Hf3Zr2VN6 (P3m1)

This crystal was derived from Hf3Zr2TaN6 (P3m1; itself made from HfN by substitution) by replacing Ta by V.

We optimised the atoms and lattice with plane-wave r2SCAN in our DFT code, keeping the symmetry. For comparison we relaxed it with the hybrid HSE06 (our DFT code) and PBEsol (our DFT code).

Computing times, on virtual CPUs of a shared AMD EPYC server
Method | k-points | One run
r2SCAN (our DFT code) | 11×11×2 | 77 s on 1 CPU
PBEsol (our DFT code) | 11×11×2 | 56 s on 1 CPU
rSCAN (VASP) | 11×11×2 | not given
HSE06 (our DFT code) | 10×10×2 | 2.6 min on 6 CPUs
HISS (our DFT code) | 10×10×2 | 2.1 min on 6 CPUs
One run is the wall time to compute the 12-atom cell from scratch, at fixed geometry with those k-points, plus any analysis of its bands, orbitals and charges, which differs between methods.

HSE06 tends to make a metal's bands too wide and its moments too large, so a GGA is often nearer to measurement. The density of states is a broadened average over interpolated bands, and can be 20% or more from the value at the Fermi level itself.

{"space_group": "P3m1 (No. 156)", "abc_angstrom": [3.105, 3.105, 16.223], "angles": [90, 90, 120], "sites": [["N", "1a", 0, 0, 0.9957], ["N", "1a", 0, 0, 0.1625], ["N", "1a", 0, 0, 0.3348], ["N", "1a", 0, 0, 0.506], ["N", "1a", 0, 0, 0.6747], ["N", "1a", 0, 0, 0.8265], ["Zr", "1c", 0.6667, 0.3333, 0.2492], ["Zr", "1b", 0.3333, 0.6667, 0.4206], ["Hf", "1b", 0.3333, 0.6667, 0.079], ["Hf", "1c", 0.6667, 0.3333, 0.5891], ["Hf", "1c", 0.6667, 0.3333, 0.9116], ["V", "1b", 0.3333, 0.6667, 0.7504]]}

Method | Formation energy (eV/atom) | Volume per atom (Å³) | Bulk modulus (GPa) | Density of states within 0.4 eV of E_F (states/eV per atom)
r2SCAN | −1.676 | 11.29 | 270 | 0.40
HSE06 | −1.568 | 11.18 | n/a | 0.28
PBEsol | −1.671 | 11.06 | 275 | 0.41

It has no band gap in r2SCAN, and the states at the Fermi level are mainly V d, Hf d and Zr d. It has none in HSE06 or HISS either.

At 0 K, PBEsol finds no imaginary vibration at the zone centre.